Dy2Gd2B5 (Pbam)

The starting structure is that of Dy4C5 (Pbam), with the Dy on one of its sites replaced by Gd, and C replaced by B.

VASP relaxed the atoms and the lattice in PBE+U, with PBE PAW potentials (B, Gd, Dy_3), a 520 eV cutoff, Gaussian smearing of 0.1 eV, U = 6 eV on Gd f and 5×2×7 k-points along the computed cell's own vectors. The spins are collinear and spin–orbit coupling is left out, so no moment has an orbital part. An atom's moment is the part within a sphere round it, so the atoms' moments needn't add up to the cell's. In a test, a search of spin orders like the one below ended with antiparallel spins for three in four known antiferromagnets, and with parallel ones for seven in eight ferromagnets.

Computing times, on virtual CPUs of a shared Intel Xeon server
Method | k-points | Work | Runs | Total CPU time
PBE+U (VASP) | 5×2×7 | 1 cell of 18 atoms, relaxed | 10 | 20 h
A total includes any relaxation, mostly from another method's geometry, and further runs for band edges, spin states, other properties or references, whose cells and meshes can differ.

The atoms moved far, or the cell changed much in shape, as it relaxed. So its bonds may not be those of the starting structure. The 4f electrons of Dy are frozen in the core, as in Dy³⁺, so no computed moment includes theirs. By Hund's rules the free ion has 10 μB, from spin and orbit together, and a crystal's field can lower that. The PBE+U formation energy is against the pure elements, each relaxed by the same method, and has no fitted corrections. In a test on known compounds, such values lay typically 0.05 eV per atom from measured enthalpies, and over 0.18 in one case of ten. It doesn't show whether the crystal is stable against other compounds.

The crystal is orthorhombic (Pbam). Its 18-atom cell in extended XYZ format, in Å:
18
Lattice="5.7971 0 0 0 15.0587 0 0 0 3.8555" pbc="T T T"
B 2.899 0 1.928
B 0 7.529 1.928
B 3.82 3.329 0
B 1.977 11.73 0
B 4.875 10.858 0
B 0.922 4.2 0
B 2.554 4.272 0
B 3.243 10.786 0
B 0.345 11.802 0
B 5.452 3.257 0
Gd 4.653 4.98 1.928
Gd 1.144 10.078 1.928
Gd 4.043 12.51 1.928
Gd 1.754 2.549 1.928
Dy 4.36 0.823 0
Dy 1.437 14.236 0
Dy 4.336 8.352 0
Dy 1.461 6.706 0

Spin moments in μB, without the 4f electrons of Dy, in the same order of atoms:
PBE+U: 0.00 0.00 0.00 0.00 0.00 0.00 0.00 0.00 0.00 0.00 6.93 −6.93 6.93 −6.93 −0.02 0.02 −0.02 0.02

Property | Method and value
Net spin moment of the 18-atom cell, without the 4f electrons of Dy | PBE+U gives 0.01 μB
Formation energy | PBE+U gives −0.164 eV/atom
Volume | PBE+U gives 18.70 Å³ per atom

In PBE+U the state given has antiparallel spins that cancel, and no gap or one of under 0.1 eV. Its spins started with sizes of 7 μB on Gd. The crystal was first relaxed from a start with parallel spins, and two other patterns of signs were then tried at that geometry. The lower lay 2 meV per atom of Gd below the first state, so it was relaxed in its turn and is the one given. The first had parallel spins, with a net moment of 29.32 μB for this cell. So small a difference leaves the true order open. The relaxation kept the symmetry of the atoms and their starting spins. Any distortions of under 0.02 Å were then averaged out.